Computed properties of Y3Sc2InAs6 (P3m1)

Y3Sc2InAs6 was derived from Y3Sc2InN6 (P3m1; itself made from ScN by substitution) by replacing N by As.

Method
Our DFT code relaxed the cell in r2SCAN, with our DFT code's soft PAW datasets, plane waves to 500 eV, Gaussian smearing of 0.1 eV. That geometry also served for LDA (VASP). A copy was also relaxed with PBEsol (our DFT code) and the machine-learned potential PET-OMAD-S.

Computing times, on virtual CPUs of a shared Intel Xeon (Granite Rapids) server
Method | k-points | One run
r2SCAN (our DFT code) | 10×10×2 | 2.7 min on 2 CPUs
PBEsol (our DFT code) | 10×10×2 | 4.9 min on 1 CPU
LDA (VASP) | 10×10×2 | not given
r2SCAN+SOC (our DFT code) | 10×10×2 | 15 min on 4 CPUs
HSE06 (VASP) | 6×6×1 | not given
PET-OMAD-S | n/a | under 1 s on 1 CPU
One run is the wall time to compute the 12-atom cell from scratch, at fixed geometry with those k-points, plus any analysis of its bands, orbitals and charges, which differs between methods.

The density of states is a broadened average over interpolated bands, and can be 20% or more from the value at the Fermi level itself.

Structure
The crystal is trigonal (P3m1). Its primitive cell in POSCAR format:
Y3Sc2InAs6
1.0
4.0289 0 0
-2.0145 -3.4892 0
0 0 -19.6532
As Sc Y In
6 2 3 1
Direct
0.6667 0.3333 0.075
0 0 0.2495
0.3333 0.6667 0.4239
0.6667 0.3333 0.579
0 0 0.7548
0.3333 0.6667 0.9185
0 0 0.998
0 0 0.5009
0.3333 0.6667 0.1629
0.6667 0.3333 0.3364
0.3333 0.6667 0.6658
0.6667 0.3333 0.8353

Properties
Property | r2SCAN | PBEsol | PET-OMAD-S | LDA
Formation energy (eV/atom) | −1.426 | −1.213 | −1.219 | n/a
Volume per atom (Å³) | 23.02 | 22.26 | 22.28 | n/a
Bulk modulus (GPa) | 83 | 84 | 79 | n/a
Density of states within 0.4 eV of E_F (states/eV per atom) | 0.14 | 0.21 | n/a | 0.21
Shear modulus (GPa) | 47 | 43 | 41 | n/a
Debye temperature from elasticity (K) | 341 | 324 | 315 | n/a

It has no band gap in r2SCAN, and the states at the Fermi level are mainly As p, Y d and Sc d.

Stability
At 0 K, PET-OMAD-S finds no imaginary vibration in a supercell of 48 atoms.